Relaxed structures: CoAg6Al

Biaxial strain was applied to CoAg6Al in the (001) plane. Positive strain is tensile. The atoms and the rest of the lattice relaxed, so that the only stress is the imposed one.

CoAg6Al (P4/mmm), +0.75% biaxial strain in the (001) plane, spin-polarized, relaxed in PBEsol (VASP):
{"group": "P4/mmm", "cell": {"a": 4.015, "c": 7.804}, "sites": [["Ag", "1b", 0, 0, 0.5], ["Ag", "1c", 0.5, 0.5, 0], ["Ag", "4i", 0, 0.5, 0.2455], ["Al", "1d", 0.5, 0.5, 0.5], ["Co", "1a", 0, 0, 0]]}

CoAg6Al (P4/mmm), +1.5% biaxial strain in the (001) plane, spin-polarized, relaxed in PBEsol (VASP):
{"group": "P4/mmm", "cell": {"a": 4.044, "c": 7.719}, "sites": [["Ag", "1b", 0, 0, 0.5], ["Ag", "1c", 0.5, 0.5, 0], ["Ag", "4i", 0, 0.5, 0.2454], ["Al", "1d", 0.5, 0.5, 0.5], ["Co", "1a", 0, 0, 0]]}

CoAg6Al (P4/mmm), +2.25% biaxial strain in the (001) plane, spin-polarized, relaxed in PBEsol (VASP):
{"group": "P4/mmm", "cell": {"a": 4.074, "c": 7.63}, "sites": [["Ag", "1b", 0, 0, 0.5], ["Ag", "1c", 0.5, 0.5, 0], ["Ag", "4i", 0, 0.5, 0.2454], ["Al", "1d", 0.5, 0.5, 0.5], ["Co", "1a", 0, 0, 0]]}

CoAg6Al (P4/mmm), +2.25% biaxial strain in the (001) plane, other dimensions held, spin-polarized, relaxed in PBEsol (VASP):
{"group": "P4/mmm", "cell": {"a": 4.074, "c": 7.887}, "sites": [["Ag", "1b", 0, 0, 0.5], ["Ag", "1c", 0.5, 0.5, 0], ["Ag", "4i", 0, 0.5, 0.2449], ["Al", "1d", 0.5, 0.5, 0.5], ["Co", "1a", 0, 0, 0]]}
